Fe4Co2SnSi (P-4m2)

The starting structure is a calculated one from the Open Quantum Materials Database.

How was it computed?
Our DFT code relaxed the cell in r2SCAN, with our DFT code's soft PAW datasets, plane waves to 500 eV, Gaussian smearing of 0.1 eV. A copy was also relaxed with PBEsol (our DFT code) and the machine-learned potential PET-OMat-S.

Computing times, on virtual CPUs of a shared AMD EPYC server
Method | k-points | One run
r2SCAN (our DFT code) | 10×10×7 | 3 min on 1 CPU
r2SCAN (VASP) | 10×10×7 | not given
PBEsol (our DFT code) | 10×10×7 | 1.8 min on 1 CPU
r2SCAN (our DFT code, second run) | 10×10×7 | 2.3 min on 1 CPU
OFR2 (VASP) | 10×10×7 | not given
PET-OMat-S | n/a | under 1 s on 1 CPU
PBEsol+DMFT (w2dynamics) | 8×8×6 | not given
One run is the wall time to compute the 8-atom cell from scratch, at fixed geometry with those k-points, plus any analysis of its bands, orbitals and charges, which differs between methods. DMFT's k-points and times are for primitive cells, which can have fewer atoms, and one run covers its bands and all the iterations of its loop.

r2SCAN tends to overstate a metal's moments. The density of states is a broadened average over interpolated bands, and can be 20% or more from the value at the Fermi level itself. Bulk Fe4Co2SnSi was computed with parallel spins. At its relaxed geometry under PBEsol, one antiparallel start ends about 75 meV per magnetic atom higher, and no other order was tried. The k-mesh alone can make changes of about 3% in the density of states, so its trend here is hardly resolved.

What does the calculation predict?
Formation energy (eV/atom): r2SCAN gives −0.101, PBEsol gives −0.187, PET-OMat-S gives −0.161
Bulk modulus (GPa): PBEsol gives 215, PET-OMat-S gives 191
Density of states within 0.4 eV of E_F (states/eV per atom): r2SCAN gives 0.63, PBEsol gives 0.74
Shear modulus (GPa): PBEsol gives 85, PET-OMat-S gives 83

What is known of its stability?
At 0 K, PBEsol finds no imaginary vibration at the zone centre.

Where are the atoms?
The crystal is tetragonal, P-4m2 (No. 115), with a = 4.064 Å, c = 5.854 Å. Its sites are Si 1d (0, 0, 1/2); Fe 1a (0, 0, 0), 1c (1/2, 1/2, 1/2), 2g (0, 1/2, 0.269); Co 2g (1/2, 0, 0.271); Sn 1b (1/2, 1/2, 0).